Crystal record: Rb2PbSn2Se4 (C2/m)

This crystal was derived from Rb2BaSn2Se4 (C2/m) by replacing Ba by Pb.

VASP relaxed the cell in HSE06, with PBE PAW potentials (Se, Rb_sv, Sn_d, Pb_d), a 520 eV cutoff, Gaussian smearing of 0.02 eV, 25% exact exchange screened at 0.2 1/Å, and energies, forces and stresses corrected to twice the k-points along each axis by r2SCAN's change. That geometry also served for the hybrid SOGGA11-X (VASP). A copy was also relaxed with r2SCAN (VASP) and the machine-learned potential PET-OMat-S.

Computing times, on virtual CPUs of a shared AMD EPYC server
Method | k-points | One run
HSE06 (VASP) | 4×2×4 | 16 min on 16 CPUs
r2SCAN (VASP) | 7×4×7 | 4.3 min on 8 CPUs
SOGGA11-X (VASP) | 4×2×4 | 12 min on 16 CPUs
PET-OMat-S | n/a | under 1 s on 1 CPU
One run is the wall time to compute the 9-atom cell from scratch, at fixed geometry with those k-points, plus any analysis of its bands, orbitals and charges, which differs between methods. Semilocal runs correct the energies, forces and stresses of HSE06 (VASP) for a coarse k-mesh, and a single run's time leaves them out.

The SOGGA11-X k-mesh misses a band edge, which was reached by a step of 0.34 eV along the r2SCAN bands. Spin-orbit coupling is left out of the properties listed below, though the crystal holds Pb. SOGGA11-X is a global hybrid GGA of the Minnesota family, with many parameters that were fitted to molecules. SOGGA11-X typically makes a semiconductor's gap 1.6 eV too wide. The HSE06 k-mesh is coarse, which can put its gap about 0.05 eV off.

Property | Method and value
Band gap (eV) | HSE06 gives 1.13, r2SCAN gives 0.94, SOGGA11-X gives 2.45
Formation energy (eV/atom) | HSE06 gives −0.775, r2SCAN gives −0.846, PET-OMat-S gives −0.734
Volume per atom (Å³) | HSE06 gives 33.31, r2SCAN gives 32.93, PET-OMat-S gives 34.29
Bulk modulus (GPa) | PET-OMat-S gives 18
Harmonic-mean electron mass (m_e) | r2SCAN gives 0.312

In HSE06 the gap is indirect.

At 0 K, PET-OMat-S finds no imaginary vibration in a supercell of 72 atoms.

Monoclinic, C2/m (No. 12), with a = 18.053 Å, b = 4.233 Å, c = 8.891 Å, β = 118.1°
Se 4i (0.1886, 0, 0.247), 4i (0.4571, 0, 0.206)
Rb 4i (0.1166, 0, 0.538)
Sn 4i (0.6962, 0, 0.051)
Pb 2a (0, 0, 0)

Pb has 6 Se at 3.06 to 3.13 Å.